Crystal record: Cd2Ge2PAs3 (C2)

The starting structure is a calculated one from the Open Quantum Materials Database.

We optimised the atoms and lattice with plane-wave PBEsol in VASP, keeping the symmetry. We then ran the hybrid HSE06 (VASP) and r2SCAN (GPAW) on the result. For comparison we relaxed it with the machine-learned potential PET-OMat-S.

Computing times, on virtual CPUs of a shared Intel Xeon server
Method | k-points | One run
PBEsol (VASP) | 8×8×8 | not given
r2SCAN (GPAW) | 8×8×8 | 8.2 min on 8 CPUs
TASK (GPAW) | 8×8×8 | 8.3 min on 6 CPUs
HSE06 (VASP) | 4×4×4 | not given
PBE0 (VASP) | 3×3×3 | not given
PET-OMat-S | n/a | under 1 s on 1 CPU
One run is the wall time to compute the 8-atom cell from scratch, at fixed geometry with those k-points, plus any analysis of its bands, orbitals and charges, which differs between methods. Semilocal runs correct the energies, forces and stresses of PBE0 (VASP) for a coarse k-mesh, and a single run's time leaves them out.

The formation energy's elemental references include orthorhombic P.

{"space_group": "C2 (No. 5)", "abc_angstrom": [12.599, 5.912, 5.869], "angles": [90, 117.24, 90], "sites": [["P", "2b", 0, 0.7264, 0.5], ["Ge", "4c", 0.3765, 0.0143, 0.6219], ["As", "2a", 0, 0.2862, 0], ["As", "4c", 0.2506, 0.2626, 0.7274], ["Cd", "4c", 0.1204, 0.0013, 0.8598]]}

Cd has 3 As at 2.62 to 2.64 and 1 P at 2.54 Å; Ge has 3 As at 2.44 to 2.45 and 1 P at 2.35 Å.

Property | Method and value
Band gap (eV) | PBEsol gives 0.00, HSE06 gives 0.80, r2SCAN gives 0.40
Formation energy (eV/atom) | PBEsol gives −0.058, PET-OMat-S gives −0.083
Volume per atom (Å³) | PBEsol gives 24.29, PET-OMat-S gives 25.53
Bulk modulus (GPa) | PET-OMat-S gives 53

It has no band gap in PBEsol.

At 0 K, PET-OMat-S finds no imaginary vibration in a supercell of 64 atoms.